Relaxed structures: La3MnGaSe7

One point defect at a time was put into La3MnGaSe7: Se vacancy (site 2 of 3); Ga-on-La antisite; He interstitial. The perfect cell has 24 atoms. Its lattice was held, and the atoms relaxed.

La3MnGaSe7 (P63), spin-polarized, not the ground state, relaxed in PBEsol:
{"group": "P6_3", "cell": {"a": 10.485, "c": 6.257}, "sites": [["Ga", "2b", "1/3", "2/3", 0.0852], ["La", "6c", 0.1474, 0.7736, 0.4972], ["Mn", "2a", 0, 0, 0.222], ["Se", "2b", "1/3", "2/3", 0.7071], ["Se", "6c", 0.0891, 0.517, 0.2295], ["Se", "6c", 0.0961, 0.8555, 0.9586]]}

A neutral Se vacancy (site 2 of 3) in La3MnGaSe7 (P63), 24-atom cell, spin-polarized, not the ground state, relaxed in PBEsol:
23
Lattice="0 0 6.2569 10.485 0 0 5.2425 9.0803 0" pbc="T T T"
Ga 5.231 2.971 0.537
Se 5.496 0.708 1.41
Se 3.187 3.9 1.418
Se 6.988 4.359 1.436
Se 10.49 6.107 1.38
Mn 5.252 9.059 1.373
Se 10.732 2.173 2.824
Se 7.06 7.748 2.902
Se 13.701 8.184 2.882
La 3.08 1.39 3.034
La 7.778 2.059 3.086
La 4.822 5.646 3.185
Ga 10.41 6.561 3.881
Se 5.238 2.904 4.421
Se 8.73 4.696 4.526
Se 12.528 5.196 4.51
Mn 5.266 9.064 4.51
Se 2.068 0.843 5.946
Se 8.732 1.273 5.985
Se 5.008 6.886 6.044
La 10.894 3.46 6.2
La 8.006 6.933 6.223
La 12.594 7.651 6.193

A neutral Ga-on-La antisite in La3MnGaSe7 (P63), 24-atom cell, spin-polarized, not the ground state, relaxed in PBEsol:
24
Lattice="0 0 6.2569 10.485 0 0 5.2425 9.0803 0" pbc="T T T"
Ga 12.271 7.522 0.141
Ga 5.214 3.022 0.602
Mn 5.252 9.079 1.207
Se 10.424 5.984 1.344
Se 5.562 0.828 1.482
Se 3.131 3.878 1.474
Se 6.996 4.401 1.457
Se 13.906 8.31 2.705
Se 6.948 7.852 2.79
Se 10.763 2.108 2.907
La 4.803 5.706 3.109
La 3.204 1.351 3.153
La 7.738 2.056 3.173
Ga 10.52 6.075 3.703
Mn 10.467 0.005 4.41
Se 5.248 3.067 4.485
Se 8.718 4.688 4.563
Se 12.583 5.295 4.642
Se 10.257 8.266 4.641
Se 5.034 7.024 5.839
Se 1.948 0.832 5.973
Se 8.828 1.19 5.967
La 10.903 3.413 6.212
La 8.012 7.012 6.235

A neutral He interstitial in La3MnGaSe7 (P63), 24-atom cell, spin-polarized, not the ground state, relaxed in PBEsol:
25
Lattice="0 0 6.2569 10.485 0 0 5.2425 9.0803 0" pbc="T T T"
La 7.965 6.987 0.004
Ga 5.157 3.015 0.522
Se 10.552 6.106 1.272
Mn 0.023 0.001 1.446
Se 5.562 0.827 1.443
He 9.277 3.746 1.495
Se 3.125 3.864 1.474
Se 6.825 4.449 1.458
Se 7.008 7.716 2.922
Se 13.69 8.273 2.907
Se 10.82 2.125 3.008
La 3.18 1.272 3.116
La 7.771 2.117 3.106
La 4.749 5.725 3.144
Ga 10.486 6.085 3.636
Se 5.233 3.034 4.42
Mn 0.017 0.01 4.574
Se 8.755 4.68 4.572
Se 12.56 5.269 4.561
Se 10.179 8.273 4.585
Se 4.968 6.925 6.036
Se 2.07 0.829 6.083
Se 8.757 1.374 6.059
La 11.035 3.379 6.178
La 12.597 7.825 6.233
